Crystal record: BaZrFe4P4 (C2/m)

The starting structure is that of CeFe2P2 (I4/mmm), with Ce replaced by equal parts of Ba and Zr in one ordered arrangement.

Structure relaxed by PBE in the program GPAW.

Computing times, on virtual CPUs of a shared server
Method | k-points | One run
PBE (GPAW) | 8×8×4 | 3.4 min on 6 CPUs
One run is the wall time to compute the 10-atom cell from scratch, at fixed geometry with those k-points, plus any analysis of its bands, orbitals and charges, which differs between methods.

The density of states is a broadened average over interpolated bands, and can be 20% or more from the value at the Fermi level itself. The properties listed below are for a state with no moment on Fe. The formation energy's elemental references include orthorhombic P.

The crystal is monoclinic (C2/m). Its primitive cell in fractional coordinates:
a, b, c = 5.668, 5.668, 7.785 Å; α, β, γ = 109.62°, 109.62°, 39.67°
P 0.6352 0.6352 0.3279
P 0.3582 0.3582 0.1882
P 0.6418 0.6418 0.8118
P 0.3648 0.3648 0.6721
Fe 0.2511 0.2511 0.3814
Fe 0.7514 0.7514 0.1324
Fe 0.2486 0.2486 0.8676
Fe 0.7489 0.7489 0.6186
Zr 0 0 0.5
Ba 0 0 0

At 0 K, PBE in the program VASP finds no imaginary vibration at the zone centre.

Property | PBE
Formation energy (eV/atom) | −0.662
Volume per atom (Å³) | 14.92
Density of states at E_F (states/eV per atom) | 0.62

It has no band gap in PBE, and the states at the Fermi level are mainly Fe d. The machine-learned potential SevenNet-0 has no result, as it relaxes the parent to another structure.